Crystal record: CuAsSe4 (I-4)

This crystal was modelled from CuAsO4 (C2/m) by replacing O by Se, then relaxing it anew from a structure of space group I-4.

How was it computed?
PBEsol: plane-wave DFT (Quantum ESPRESSO), gave the structure
PET-OMAD-S: machine-learned potential, relaxed for itself

Computing times, on virtual CPUs of a shared Intel Xeon server
Method | k-points | One run
PBEsol (Quantum ESPRESSO) | 6×6×6 | 82 s on 4 CPUs
MS-B86bl (VASP) | 6×6×6 | not given
PET-OMAD-S | n/a | under 1 s on 1 CPU
PBEsol+DMFT (w2dynamics) | 8×8×8 | not given
One run is the wall time to compute the 6-atom cell from scratch, at fixed geometry with those k-points, plus any analysis of its bands, orbitals and charges, which differs between methods. DMFT's k-points and times are for primitive cells, which can have fewer atoms, and one run covers its bands and all the iterations of its loop.

A machine-learned potential finds that this structure, once disturbed, distorts and gains at least 54 meV per atom. The density of states is a broadened average over interpolated bands, and can be 20% or more from the value at the Fermi level itself.

Where are the atoms?
The crystal is tetragonal (I-4). Its primitive cell in POSCAR format:
CuAsSe4
1.0
-3.4109 3.4109 3.0984
3.4109 -3.4109 3.0984
3.4109 3.4109 -3.0984
Se Cu As
4 1 1
Direct
0.2386 0.7569 0.9204
0.2431 0.1635 0.4817
0.8365 0.3182 0.0796
0.6818 0.7614 0.5183
0 0 0
0.25 0.75 0.5

What is known of its stability?
At 0 K, PET-OMAD-S finds it unstable, with imaginary vibration at the zone centre (down to 37i cm⁻¹). In PBEsol another structure, of space group C2/m, lies 180 meV/atom lower.

What does the calculation predict?
Property | Method and value
Formation energy (eV/atom) | PBEsol gives 0.151, PET-OMAD-S gives 0.122
Volume per atom (Å³) | PBEsol gives 24.03, PET-OMAD-S gives 24.80
Density of states at E_F (states/eV per atom) | PBEsol gives 0.71

It has no band gap in PBEsol, and the states at the Fermi level are mainly Se p. r2SCAN in the program VASP has no result, as its cell changes shape by over a third as it relaxes. The hybrid HSE06 in the program VASP has no result, as it failed a test of convergence. Dynamical mean-field theory (PBEsol+DMFT in w2dynamics; U = 9.4 eV and J = 0.98 eV on Cu d; a static U of 2 eV on As p and 3 eV on Se p) describes the paramagnet at 600 K. Such results depend on U and J, and some true Mott insulators stay metals. The paramagnet is a Fermi liquid. It has a mass enhancement of 1.0 and no large unscreened d moment.